Relaxed structures: BiSbSe2Te

Sheets with different numbers of (0001) layers were taken from layered BiSbSe2Te, stacked as in the bulk. Each sheet stands free in vacuum, and its atoms and in-plane lattice relaxed.

BiSbSe2Te (R3m), relaxed in RPBE+D3 (VASP):
{"group": "R3m", "cell": {"a": 4.22, "c": 29.527}, "sites": [["Bi", "3a", 0, 0, 0.596], ["Sb", "3a", 0, 0, 0.4043], ["Se", "3a", 0, 0, 0.2102], ["Se", "3a", 0, 0, 0.7872], ["Te", "3a", 0, 0, 0.0024]]}

A sheet of BiSbSe2Te (R3m), 1 layer, relaxed in RPBE+D3 (VASP):
5
Lattice="4.1969 0 0 -2.0985 3.6347 0 0 0 20.1928" pbc="T T F"
Se 0 2.423 6.466
Bi 2.098 1.212 8.036
Te 0 0 10.208
Sb 0 2.423 12.249
Se 2.098 1.212 13.73

A sheet of BiSbSe2Te (R3m), 2 layers, relaxed in RPBE+D3 (VASP):
10
Lattice="4.2069 0 0 -2.1034 3.6433 0 0 0 29.7771" pbc="T T F"
Se 0 2.429 6.319
Bi 2.103 1.214 7.881
Te 0 0 10.051
Sb 0 2.429 12.08
Se 2.103 1.214 13.553
Se 0 0 16.227
Bi 0 2.429 17.788
Te 2.103 1.214 19.949
Sb 0 0 21.988
Se 0 2.429 23.461
